Computed properties of Ca2CdH6 (Fm-3m)

Ca2CdH6 was built from Ba2MgH6 (Fm-3m) by replacing Mg by Cd, then replacing Ba by Ca.

Structure relaxed by r2SCAN in our DFT code. Also run on that structure: G0W0@r2SCAN (VASP). Relaxed separately: PBEsol (our DFT code).

Computing times, on virtual CPUs of a shared AMD EPYC server
Method | k-points | One run
r2SCAN (our DFT code) | 5×5×5 | 9.3 s on 1 CPU
PBEsol (our DFT code) | 5×5×5 | 8 s on 1 CPU
TM (VASP) | 5×5×5 | not given
HSE06 (our DFT code) | 3×3×3 | 16 s on 1 CPU
G0W0@r2SCAN (VASP) | 4×4×4 | not given
evGW0@r2SCAN (VASP) | 4×4×4 | not given
RPA@r2SCAN (VASP) | n/a | not given
One run is the wall time to compute the 9-atom cell from scratch, at fixed geometry with those k-points, plus any analysis of its bands, orbitals and charges, which differs between methods. The RPA's time for a cell covers about twenty starts of its program, on the primitive cell and several k-meshes, which count as one run.

A machine-learned potential finds that this structure, once disturbed, distorts and gains at least 133 meV per atom. The G0W0@r2SCAN gap is rough, as its basis and k-mesh aren't fully converged.

The crystal is cubic (Fm-3m). Its primitive cell in fractional coordinates:
a, b, c = 5.231, 5.231, 5.231 Å; α, β, γ = 60°, 60°, 60°
H 0.7364 0.2636 0.2636
H 0.2636 0.7364 0.7364
H 0.2636 0.7364 0.2636
H 0.7364 0.2636 0.7364
H 0.2636 0.2636 0.7364
H 0.7364 0.7364 0.2636
Cd 0 0 0
Ca 0.25 0.25 0.25
Ca 0.75 0.75 0.75

Cd has 6 H at 1.95 Å.

Property | Method and value
Band gap (eV) | r2SCAN gives 0.95, G0W0@r2SCAN gives 2.10, PBEsol gives 0.26
Formation energy (eV/atom) | r2SCAN gives −0.226, PBEsol gives −0.232
Volume per atom (Å³) | r2SCAN gives 11.25, PBEsol gives 10.72
Bulk modulus (GPa) | PBEsol gives 49
Harmonic-mean electron mass (m_e) | r2SCAN gives 0.547
Harmonic-mean hole mass (m_e) | r2SCAN gives 0.24

In r2SCAN the gap is direct; the valence edge is mainly H s; the conduction edge is mainly Ca s and Ca d. The self-consistent evGW0@r2SCAN in the program VASP gives a band gap of 2.27 eV. The cohesive energies that follow leave out zero-point motion and spin-orbit coupling. Auxiliary-field quantum Monte Carlo (AFQMC, in our DFT code with VASP) gives a cohesive energy of 2.26 ± 0.06 eV/atom at the r2SCAN geometry, while PBEsol gives 2.37, r2SCAN gives 2.37, Hartree-Fock gives 1.51 and the RPA on Hartree-Fock's orbitals gives 2.09.

At 0 K, r2SCAN finds it unstable, with imaginary vibration at the zone centre (down to 556i cm⁻¹). The RPA's numerical error is about 5 meV per atom in a crystal with a clear gap and 15 in one without, or at times three times that, so it doesn't resolve smaller differences. In RPA@r2SCAN (VASP), at the r2SCAN geometry, this crystal's formation energy from the elements is −0.151 eV/atom.